Relaxed structures: Au3Cu

Biaxial strain was applied to Au3Cu in the (110) plane. Positive strain is tensile. The atoms and the rest of the lattice relaxed, so that the only stress is the imposed one.

Au3Cu (Pm-3m), -2% biaxial strain in the (110) plane, relaxed in r2SCAN (VASP):
{"group": "Cmmm", "cell": {"a": 5.562, "b": 5.849, "c": 3.933}, "sites": [["Au", "2b", 0, 0.5, 0], ["Au", "4f", 0.25, 0.25, 0.5], ["Cu", "2a", 0, 0, 0]]}

Au3Cu (Pm-3m), -2% biaxial strain in the (110) plane, relaxed in PBEsol (GPAW):
{"group": "Cmmm", "cell": {"a": 5.538, "b": 5.817, "c": 3.916}, "sites": [["Au", "2b", 0, 0.5, 0], ["Au", "4f", 0.25, 0.25, 0.5], ["Cu", "2a", 0, 0, 0]]}

Au3Cu (Pm-3m), -1% biaxial strain in the (110) plane, relaxed in r2SCAN (VASP):
{"group": "Cmmm", "cell": {"a": 5.619, "b": 5.755, "c": 3.973}, "sites": [["Au", "2b", 0, 0.5, 0], ["Au", "4f", 0.25, 0.25, 0.5], ["Cu", "2a", 0, 0, 0]]}

Au3Cu (Pm-3m), -1% biaxial strain in the (110) plane, relaxed in PBEsol (GPAW):
{"group": "Cmmm", "cell": {"a": 5.595, "b": 5.73, "c": 3.956}, "sites": [["Au", "2b", 0, 0.5, 0], ["Au", "4f", 0.25, 0.25, 0.5], ["Cu", "2a", 0, 0, 0]]}

Au3Cu (Pm-3m), +1% biaxial strain in the (110) plane, relaxed in r2SCAN (VASP):
{"group": "Cmmm", "cell": {"a": 5.601, "b": 5.733, "c": 4.054}, "sites": [["Au", "2b", 0, 0.5, 0], ["Au", "4f", 0.25, 0.25, 0.5], ["Cu", "2a", 0, 0, 0]]}

Au3Cu (Pm-3m), +1% biaxial strain in the (110) plane, relaxed in PBEsol (GPAW):
{"group": "Cmmm", "cell": {"a": 5.581, "b": 5.708, "c": 4.036}, "sites": [["Au", "2b", 0, 0.5, 0], ["Au", "4f", 0.25, 0.25, 0.5], ["Cu", "2a", 0, 0, 0]]}

Au3Cu (Pm-3m), +2% biaxial strain in the (110) plane, relaxed in r2SCAN (VASP):
{"group": "Cmmm", "cell": {"a": 5.549, "b": 5.789, "c": 4.094}, "sites": [["Au", "2b", 0, 0.5, 0], ["Au", "4f", 0.25, 0.25, 0.5], ["Cu", "2a", 0, 0, 0]]}

Au3Cu (Pm-3m), +2% biaxial strain in the (110) plane, relaxed in PBEsol (GPAW):
{"group": "Cmmm", "cell": {"a": 5.532, "b": 5.764, "c": 4.076}, "sites": [["Au", "2b", 0, 0.5, 0], ["Au", "4f", 0.25, 0.25, 0.5], ["Cu", "2a", 0, 0, 0]]}

Au3Cu (Pm-3m), +2% biaxial strain in the (110) plane, other dimensions held, relaxed in r2SCAN (VASP):
{"group": "Cmmm", "cell": {"a": 5.676, "b": 5.789, "c": 4.094}, "sites": [["Au", "2b", 0, 0.5, 0], ["Au", "4f", 0.25, 0.25, 0.5], ["Cu", "2a", 0, 0, 0]]}

Au3Cu (Pm-3m), +2% biaxial strain in the (110) plane, other dimensions held, relaxed in PBEsol (GPAW):
{"group": "Cmmm", "cell": {"a": 5.651, "b": 5.764, "c": 4.076}, "sites": [["Au", "2b", 0, 0.5, 0], ["Au", "4f", 0.25, 0.25, 0.5], ["Cu", "2a", 0, 0, 0]]}
